Trigonal VW8Mo4 from first principles

The starting structure is a calculated one from the Alexandria database (agm006051629).

r2SCAN: meta-GGA DFT (our DFT code), gave the structure
HSE06: hybrid DFT (our DFT code), at the r2SCAN geometry
PBEsol: plane-wave DFT (our DFT code), relaxed for itself
PET-OMat-S: machine-learned potential, relaxed for itself

Computing times, on virtual CPUs of a shared AMD EPYC server
Method | k-points | One run
r2SCAN (our DFT code) | 9×9×9 | 1.9 min on 2 CPUs
r2SCAN (VASP) | 9×9×9 | not given
PBEsol (our DFT code) | 9×9×9 | 94 s on 1 CPU
HSE06 (our DFT code) | 9×9×9 | 85 s on 16 CPUs
PET-OMat-S | n/a | under 1 s on 1 CPU
One run is the wall time to compute the 13-atom cell from scratch, at fixed geometry with those k-points, plus any analysis of its bands, orbitals and charges, which differs between methods.

HSE06 tends to make a metal's bands too wide and its moments too large, so a GGA is often nearer to measurement. The density of states is a broadened average over interpolated bands, and can be 20% or more from the value at the Fermi level itself.

Property | Method and value
Formation energy (eV/atom) | r2SCAN gives −0.032, PBEsol gives −0.033, PET-OMat-S gives −0.035
Volume per atom (Å³) | r2SCAN gives 15.61, PBEsol gives 15.36, PET-OMat-S gives 15.83
Bulk modulus (GPa) | PBEsol gives 302, PET-OMat-S gives 274
Density of states within 0.4 eV of E_F (states/eV per atom) | r2SCAN gives 0.44, HSE06 gives 0.35, PBEsol gives 0.50
Shear modulus (GPa) | PBEsol gives 141, PET-OMat-S gives 125
Debye temperature from elasticity (K) | PBEsol gives 400, PET-OMat-S gives 378
Highest phonon at Γ (cm⁻¹) | PBEsol gives 284, PET-OMat-S gives 275

It has no band gap in r2SCAN, and the states at the Fermi level are mainly W d and Mo d. It has none in HSE06 either.

At 0 K, PBEsol finds no imaginary vibration at the zone centre.

Trigonal, R-3m (No. 166, hexagonal axes), with a = 4.456 Å, c = 35.411 Å
V 3a (0, 0, 0)
Mo 6c (0, 0, 0.1537), 6c (0, 0, 0.3838)
W 6c (0, 0, 0.0761), 6c (0, 0, 0.2311), 6c (0, 0, 0.3083), 6c (0, 0, 0.4612)